Relaxed structures: Sc8AlInN10

Shear strain was applied to Sc8AlInN10 between [110] and [001]. The strain is the decrease of the right angle between them, in hundredths of a radian. Only the atoms relaxed in the strained cells.

Sc8AlInN10 (P4/m), +1.5% shear strain between [110] and [001], relaxed in PBEsol (VASP):
{"group": "P-1", "cell": {"a": 4.468, "b": 7.049, "c": 7.049, "alpha": 90.0, "beta": 89.39, "gamma": 89.39}, "sites": [["Al", "1d", 0.5, 0, 0], ["In", "1g", 0, 0.5, 0.5], ["N", "1a", 0, 0, 0], ["N", "1h", 0.5, 0.5, 0.5], ["N", "2i", 0.0001, 0.6027, 0.8104], ["N", "2i", 0.0003, 0.1895, 0.6027], ["N", "2i", 0.4995, 0.1003, 0.2898], ["N", "2i", 0.4999, 0.7102, 0.1003], ["Sc", "2i", 0.0004, 0.2956, 0.9014], ["Sc", "2i", 0.0005, 0.0987, 0.2956], ["Sc", "2i", 0.499, 0.3981, 0.1975], ["Sc", "2i", 0.4998, 0.1975, 0.6019]]}

Sc8AlInN10 (P4/m), +3% shear strain between [110] and [001], relaxed in PBEsol (VASP):
{"group": "P-1", "cell": {"a": 4.468, "b": 7.049, "c": 7.049, "alpha": 89.99, "beta": 88.78, "gamma": 88.78}, "sites": [["Al", "1d", 0.5, 0, 0], ["In", "1g", 0, 0.5, 0.5], ["N", "1a", 0, 0, 0], ["N", "1h", 0.5, 0.5, 0.5], ["N", "2i", 0.0001, 0.6027, 0.8104], ["N", "2i", 0.0006, 0.1895, 0.6027], ["N", "2i", 0.4989, 0.1003, 0.2898], ["N", "2i", 0.4998, 0.7102, 0.1003], ["Sc", "2i", 0.0007, 0.2956, 0.9014], ["Sc", "2i", 0.001, 0.0986, 0.2956], ["Sc", "2i", 0.498, 0.398, 0.1974], ["Sc", "2i", 0.4996, 0.1975, 0.6019]]}

Sc8AlInN10 (P4/m), +4.5% shear strain between [110] and [001], relaxed in PBEsol (VASP):
{"group": "P-1", "cell": {"a": 4.469, "b": 7.05, "c": 7.05, "alpha": 89.99, "beta": 88.18, "gamma": 88.18}, "sites": [["Al", "1d", 0.5, 0, 0], ["In", "1g", 0, 0.5, 0.5], ["N", "1a", 0, 0, 0], ["N", "1h", 0.5, 0.5, 0.5], ["N", "2i", 0.0002, 0.6027, 0.8104], ["N", "2i", 0.001, 0.1895, 0.6027], ["N", "2i", 0.4983, 0.1003, 0.2898], ["N", "2i", 0.4996, 0.7102, 0.1003], ["Sc", "2i", 0.0012, 0.2956, 0.9015], ["Sc", "2i", 0.0014, 0.0986, 0.2956], ["Sc", "2i", 0.4969, 0.398, 0.1974], ["Sc", "2i", 0.4995, 0.1975, 0.6018]]}
